Relaxed structures: NbWCo4

In NbWCo4, one W atom in 4 was replaced by V or Fe. All runs used one cell of 24 atoms, in which the atoms and the lattice relaxed.

V substituting for W in NbWCo4 (F-43m), 1 in 4, spin-polarized, relaxed in PBEsol (GPAW):
{"group": "P-43m", "cell": {"a": 6.589}, "sites": [["Co", "4e", 0.1252, 0.1252, 0.1252], ["Co", "12i", 0.1255, 0.3746, 0.3746], ["Nb", "4e", 0.2529, 0.2529, 0.7471], ["V", "1b", 0.5, 0.5, 0.5], ["W", "3d", 0, 0, 0.5]]}

Fe substituting for W in NbWCo4 (F-43m), 1 in 4, spin-polarized, relaxed in PBEsol (GPAW):
{"group": "P-43m", "cell": {"a": 6.586}, "sites": [["Co", "4e", 0.1246, 0.1246, 0.1246], ["Co", "12i", 0.1245, 0.3738, 0.3738], ["Fe", "1b", 0.5, 0.5, 0.5], ["Nb", "4e", 0.2581, 0.2581, 0.7419], ["W", "3d", 0, 0, 0.5]]}
